Relaxed structures: YGe3

Biaxial strain was applied to YGe3 in the (001) plane. Positive strain is tensile. The atoms and the rest of the lattice relaxed, so that the only stress is the imposed one.

YGe3 (Cmcm), relaxed in LDA (CP2K):
{"group": "Cmcm", "cell": {"a": 3.956, "b": 20.489, "c": 3.846}, "sites": [["Ge", "4c", 0, 0.0392, 0.75], ["Ge", "4c", 0, 0.1895, 0.25], ["Ge", "4c", 0, 0.3088, 0.25], ["Y", "4c", 0, 0.4176, 0.75]]}

YGe3 (Cmcm), -1% biaxial strain in the (001) plane, relaxed in r2SCAN (our DFT code):
{"group": "Cmcm", "cell": {"a": 3.984, "b": 20.888, "c": 3.921}, "sites": [["Ge", "4c", 0, 0.0379, 0.75], ["Ge", "4c", 0, 0.1903, 0.25], ["Ge", "4c", 0, 0.3081, 0.25], ["Y", "4c", 0, 0.4165, 0.75]]}

YGe3 (Cmcm), -1% biaxial strain in the (001) plane, relaxed in PBEsol (our DFT code):
{"group": "Cmcm", "cell": {"a": 3.95, "b": 20.488, "c": 3.91}, "sites": [["Ge", "4c", 0, 0.0396, 0.75], ["Ge", "4c", 0, 0.1893, 0.25], ["Ge", "4c", 0, 0.3098, 0.25], ["Y", "4c", 0, 0.4181, 0.75]]}

YGe3 (Cmcm), -2% biaxial strain in the (001) plane, relaxed in r2SCAN (our DFT code):
{"group": "Cmcm", "cell": {"a": 3.944, "b": 20.677, "c": 3.949}, "sites": [["Ge", "4c", 0, 0.0381, 0.25], ["Ge", "4c", 0, 0.1902, 0.75], ["Ge", "4c", 0, 0.3088, 0.75], ["Y", "4c", 0, 0.4169, 0.25]]}

YGe3 (Cmcm), -2% biaxial strain in the (001) plane, relaxed in PBEsol (our DFT code):
{"group": "Cmcm", "cell": {"a": 3.91, "b": 20.281, "c": 3.94}, "sites": [["Ge", "4c", 0, 0.04, 0.25], ["Ge", "4c", 0, 0.1892, 0.75], ["Ge", "4c", 0, 0.3105, 0.75], ["Y", "4c", 0, 0.4185, 0.25]]}

YGe3 (Cmcm), -3% biaxial strain in the (001) plane, relaxed in r2SCAN (our DFT code):
{"group": "Cmcm", "cell": {"a": 3.904, "b": 20.466, "c": 3.976}, "sites": [["Ge", "4c", 0, 0.0384, 0.25], ["Ge", "4c", 0, 0.1901, 0.75], ["Ge", "4c", 0, 0.3094, 0.75], ["Y", "4c", 0, 0.4173, 0.25]]}

YGe3 (Cmcm), -3% biaxial strain in the (001) plane, relaxed in PBEsol (our DFT code):
{"group": "Cmcm", "cell": {"a": 3.87, "b": 20.074, "c": 3.971}, "sites": [["Ge", "4c", 0, 0.0404, 0.25], ["Ge", "4c", 0, 0.1892, 0.75], ["Ge", "4c", 0, 0.3113, 0.75], ["Y", "4c", 0, 0.4189, 0.25]]}

YGe3 (Cmcm), -3% biaxial strain in the (001) plane, relaxed in LDA (CP2K):
{"group": "Cmcm", "cell": {"a": 3.837, "b": 19.869, "c": 3.937}, "sites": [["Ge", "4c", 0, 0.0403, 0.25], ["Ge", "4c", 0, 0.1895, 0.75], ["Ge", "4c", 0, 0.3111, 0.75], ["Y", "4c", 0, 0.4187, 0.25]]}

YGe3 (Cmcm), -3% biaxial strain in the (001) plane, other dimensions held, relaxed in r2SCAN (our DFT code):
{"group": "Cmcm", "cell": {"a": 3.904, "b": 20.466, "c": 3.896}, "sites": [["Ge", "4c", 0, 0.0384, 0.75], ["Ge", "4c", 0, 0.19, 0.25], ["Ge", "4c", 0, 0.309, 0.25], ["Y", "4c", 0, 0.4172, 0.75]]}

YGe3 (Cmcm), -3% biaxial strain in the (001) plane, other dimensions held, relaxed in PBEsol (our DFT code):
{"group": "Cmcm", "cell": {"a": 3.87, "b": 20.074, "c": 3.88}, "sites": [["Ge", "4c", 0, 0.0402, 0.25], ["Ge", "4c", 0, 0.189, 0.75], ["Ge", "4c", 0, 0.3106, 0.75], ["Y", "4c", 0, 0.4188, 0.25]]}
